Orthorhombic Hf2ZrN from first principles

The starting structure is a calculated one from the Alexandria database (agm005603393).

Method
We optimised the atoms and lattice with plane-wave r2SCAN in our DFT code, keeping the symmetry. We then ran the hybrid HSE06 (our DFT code) on the result. For comparison we relaxed it with PBEsol (our DFT code).

Computing times, on virtual CPUs of a shared AMD EPYC server
Method | k-points | One run
r2SCAN (our DFT code) | 5×6×3 | 1.8 min on 1 CPU
r2SCAN (VASP) | 5×6×3 | not given
PBEsol (our DFT code) | 5×6×3 | 85 s on 1 CPU
r2SCAN+SOC (our DFT code) | 5×6×3 | 89 s on 4 CPUs
HSE06 (our DFT code) | 5×6×3 | 73 s on 8 CPUs
One run is the wall time to compute the 16-atom cell from scratch, at fixed geometry with those k-points, plus any analysis of its bands, orbitals and charges, which differs between methods.

HSE06 tends to make a metal's bands too wide and its moments too large, so a GGA is often nearer to measurement. The density of states is a broadened average over interpolated bands, and can be 20% or more from the value at the Fermi level itself.

Structure
The crystal is orthorhombic (Pnna). Its primitive cell in extended XYZ format, in Å:
16
Lattice="5.6105 0 0 0 5.155 0 0 0 9.807" pbc="T T T"
N 4.208 0 9.032
N 1.403 0 0.775
N 4.208 2.578 5.679
N 1.403 2.578 4.128
Zr 0.539 1.289 2.452
Zr 5.071 3.866 7.355
Zr 2.266 3.866 2.452
Zr 3.344 1.289 7.355
Hf 3.234 1.271 0.77
Hf 2.376 3.884 9.037
Hf 5.181 3.884 0.77
Hf 0.429 1.271 9.037
Hf 3.234 1.307 4.134
Hf 2.376 3.848 5.673
Hf 5.181 3.848 4.134
Hf 0.429 1.307 5.673

Properties
Property | Method and value
Formation energy (eV/atom) | r2SCAN gives −1.044, PBEsol gives −1.019
Volume per atom (Å³) | r2SCAN gives 17.73, PBEsol gives 17.26
Bulk modulus (GPa) | PBEsol gives 146
Density of states within 0.4 eV of E_F (states/eV per atom) | r2SCAN gives 0.57, HSE06 gives 0.40, PBEsol gives 0.64
Shear modulus (GPa) | PBEsol gives 90
Debye temperature from elasticity (K) | PBEsol gives 364

It has no band gap in r2SCAN, and the states at the Fermi level are mainly Hf d and Zr d. It has none in HSE06 either.

Stability
At 0 K, PBEsol finds no imaginary vibration at the zone centre.